Relaxed structures: TlBPAs

The amount of Ge in TlBPAs was varied, by putting it in place of one As atom in cells of 52, 28 and 16 atoms. In each cell the atoms and the lattice relaxed.

Ge substituting for As in TlBPAs (R3m), 7.69% Ge, relaxed in PBEsol:
{"group": "R3", "cell": {"a": 13.465, "c": 19.499}, "sites": [["As", "9b", 0.0263, 0.5907, 0.8065], ["As", "9b", 0.0512, 0.1797, 0.4723], ["As", "9b", 0.1027, 0.3586, 0.8056], ["As", "9b", 0.1795, 0.1286, 0.8048], ["B", "3a", 0, 0, 0.5045], ["B", "9b", 0.0257, 0.59, 0.1711], ["B", "9b", 0.0508, 0.1796, 0.837], ["B", "9b", 0.1023, 0.3587, 0.1713], ["B", "9b", 0.1796, 0.1279, 0.1721], ["Ge", "3a", 0, 0, 0.1455], ["P", "3a", 0, 0, 0.6028], ["P", "9b", 0.0243, 0.5908, 0.2694], ["P", "9b", 0.049, 0.1732, 0.935], ["P", "9b", 0.1006, 0.3587, 0.2696], ["P", "9b", 0.1821, 0.1288, 0.2705], ["Tl", "3a", 0, 0, 0.0108], ["Tl", "9b", 0.0287, 0.5879, 0.6702], ["Tl", "9b", 0.0528, 0.1795, 0.336], ["Tl", "9b", 0.1051, 0.3621, 0.6688], ["Tl", "9b", 0.1805, 0.1287, 0.6685]]}

Ge substituting for As in TlBPAs (R3m), 14.3% Ge, relaxed in PBEsol:
{"group": "R3", "cell": {"a": 9.835, "c": 19.578}, "sites": [["As", "9b", 0.0469, 0.2381, 0.8057], ["As", "9b", 0.1433, 0.7145, 0.1387], ["B", "3a", 0, 0, 0.5038], ["B", "9b", 0.0481, 0.2386, 0.1713], ["B", "9b", 0.1426, 0.7137, 0.504], ["Ge", "3a", 0, 0, 0.1448], ["P", "3a", 0, 0, 0.6019], ["P", "9b", 0.0499, 0.2417, 0.2693], ["P", "9b", 0.1477, 0.7117, 0.6017], ["Tl", "3a", 0, 0, 0.0106], ["Tl", "9b", 0.0528, 0.2408, 0.6698], ["Tl", "9b", 0.1428, 0.7157, 0.0024]]}

Ge substituting for As in TlBPAs (R3m), 25% Ge, relaxed in PBEsol:
{"group": "R3m", "cell": {"a": 7.39, "c": 19.681}, "sites": [["As", "9b", 0.1677, 0.3353, 0.4714], ["B", "3a", 0, 0, 0.5037], ["B", "9b", 0.0009, 0.5004, 0.5039], ["Ge", "3a", 0, 0, 0.1468], ["P", "3a", 0, 0, 0.6013], ["P", "9b", 0.0167, 0.5083, 0.6012], ["Tl", "3a", 0, 0, 0.0144], ["Tl", "9b", 0.0061, 0.503, 0.0015]]}
